Relaxed structures: Sc3GaN4

Biaxial strain was applied to Sc3GaN4 in the (010) plane. Positive strain is tensile. The atoms and the rest of the lattice relaxed, so that the only stress is the imposed one.

Sc3GaN4 (Cmmm), relaxed in SOGGA (VASP):
{"group": "Cmmm", "cell": {"a": 6.176, "b": 8.929, "c": 3.118}, "sites": [["Ga", "2c", 0, 0.5, 0.5], ["N", "4g", 0.2411, 0.5, 0], ["N", "4j", 0, 0.2461, 0.5], ["Sc", "2d", 0, 0, 0.5], ["Sc", "4e", 0.25, 0.25, 0]]}

Sc3GaN4 (Cmmm), -0.5% biaxial strain in the (010) plane, relaxed in r2SCAN (VASP):
{"group": "Cmmm", "cell": {"a": 6.202, "b": 9.038, "c": 3.127}, "sites": [["Ga", "2c", 0, 0.5, 0.5], ["N", "4g", 0.2394, 0.5, 0], ["N", "4j", 0, 0.2457, 0.5], ["Sc", "2d", 0, 0, 0.5], ["Sc", "4e", 0.25, 0.25, 0]]}

Sc3GaN4 (Cmmm), -0.5% biaxial strain in the (010) plane, relaxed in PBEsol (Quantum ESPRESSO):
{"group": "Cmmm", "cell": {"a": 6.147, "b": 8.976, "c": 3.104}, "sites": [["Ga", "2c", 0, 0.5, 0.5], ["N", "4g", 0.2406, 0.5, 0], ["N", "4j", 0, 0.2448, 0.5], ["Sc", "2d", 0, 0, 0.5], ["Sc", "4e", 0.25, 0.25, 0]]}

Sc3GaN4 (Cmmm), -0.5% biaxial strain in the (010) plane, relaxed in SOGGA (VASP):
{"group": "Cmmm", "cell": {"a": 6.145, "b": 8.968, "c": 3.103}, "sites": [["Ga", "2c", 0, 0.5, 0.5], ["N", "4g", 0.2401, 0.5, 0], ["N", "4j", 0, 0.2451, 0.5], ["Sc", "2d", 0, 0, 0.5], ["Sc", "4e", 0.25, 0.25, 0]]}

Sc3GaN4 (Cmmm), -1% biaxial strain in the (010) plane, relaxed in r2SCAN (VASP):
{"group": "Cmmm", "cell": {"a": 6.171, "b": 9.081, "c": 3.111}, "sites": [["Ga", "2c", 0, 0.5, 0.5], ["N", "4g", 0.2385, 0.5, 0], ["N", "4j", 0, 0.2447, 0.5], ["Sc", "2d", 0, 0, 0.5], ["Sc", "4e", 0.25, 0.25, 0]]}

Sc3GaN4 (Cmmm), -1% biaxial strain in the (010) plane, relaxed in PBEsol (Quantum ESPRESSO):
{"group": "Cmmm", "cell": {"a": 6.117, "b": 9.017, "c": 3.088}, "sites": [["Ga", "2c", 0, 0.5, 0.5], ["N", "4g", 0.2397, 0.5, 0], ["N", "4j", 0, 0.2438, 0.5], ["Sc", "2d", 0, 0, 0.5], ["Sc", "4e", 0.25, 0.25, 0]]}

Sc3GaN4 (Cmmm), -1% biaxial strain in the (010) plane, relaxed in SOGGA (VASP):
{"group": "Cmmm", "cell": {"a": 6.114, "b": 9.008, "c": 3.087}, "sites": [["Ga", "2c", 0, 0.5, 0.5], ["N", "4g", 0.2393, 0.5, 0], ["N", "4j", 0, 0.2442, 0.5], ["Sc", "2d", 0, 0, 0.5], ["Sc", "4e", 0.25, 0.25, 0]]}

Sc3GaN4 (Cmmm), -1.5% biaxial strain in the (010) plane, relaxed in r2SCAN (VASP):
{"group": "Cmmm", "cell": {"a": 6.14, "b": 9.123, "c": 3.095}, "sites": [["Ga", "2c", 0, 0.5, 0.5], ["N", "4g", 0.2377, 0.5, 0], ["N", "4j", 0, 0.2437, 0.5], ["Sc", "2d", 0, 0, 0.5], ["Sc", "4e", 0.25, 0.25, 0]]}

Sc3GaN4 (Cmmm), -1.5% biaxial strain in the (010) plane, relaxed in PBEsol (Quantum ESPRESSO):
{"group": "Cmmm", "cell": {"a": 6.086, "b": 9.057, "c": 3.073}, "sites": [["Ga", "2c", 0, 0.5, 0.5], ["N", "4g", 0.239, 0.5, 0], ["N", "4j", 0, 0.2429, 0.5], ["Sc", "2d", 0, 0, 0.5], ["Sc", "4e", 0.25, 0.25, 0]]}

Sc3GaN4 (Cmmm), -1.5% biaxial strain in the (010) plane, relaxed in SOGGA (VASP):
{"group": "Cmmm", "cell": {"a": 6.083, "b": 9.047, "c": 3.072}, "sites": [["Ga", "2c", 0, 0.5, 0.5], ["N", "4g", 0.2385, 0.5, 0], ["N", "4j", 0, 0.2433, 0.5], ["Sc", "2d", 0, 0, 0.5], ["Sc", "4e", 0.25, 0.25, 0]]}

Sc3GaN4 (Cmmm), -1.5% biaxial strain in the (010) plane, other dimensions held, relaxed in r2SCAN (VASP):
{"group": "Cmmm", "cell": {"a": 6.14, "b": 8.995, "c": 3.095}, "sites": [["Ga", "2c", 0, 0.5, 0.5], ["N", "4g", 0.239, 0.5, 0], ["N", "4j", 0, 0.2456, 0.5], ["Sc", "2d", 0, 0, 0.5], ["Sc", "4e", 0.25, 0.25, 0]]}

Sc3GaN4 (Cmmm), -1.5% biaxial strain in the (010) plane, other dimensions held, relaxed in PBEsol (Quantum ESPRESSO):
{"group": "Cmmm", "cell": {"a": 6.086, "b": 8.935, "c": 3.073}, "sites": [["Ga", "2c", 0, 0.5, 0.5], ["N", "4g", 0.2402, 0.5, 0], ["N", "4j", 0, 0.2447, 0.5], ["Sc", "2d", 0, 0, 0.5], ["Sc", "4e", 0.25, 0.25, 0]]}

Sc3GaN4 (Cmmm), -1.5% biaxial strain in the (010) plane, other dimensions held, relaxed in SOGGA (VASP):
{"group": "Cmmm", "cell": {"a": 6.083, "b": 8.929, "c": 3.072}, "sites": [["Ga", "2c", 0, 0.5, 0.5], ["N", "4g", 0.2397, 0.5, 0], ["N", "4j", 0, 0.245, 0.5], ["Sc", "2d", 0, 0, 0.5], ["Sc", "4e", 0.25, 0.25, 0]]}
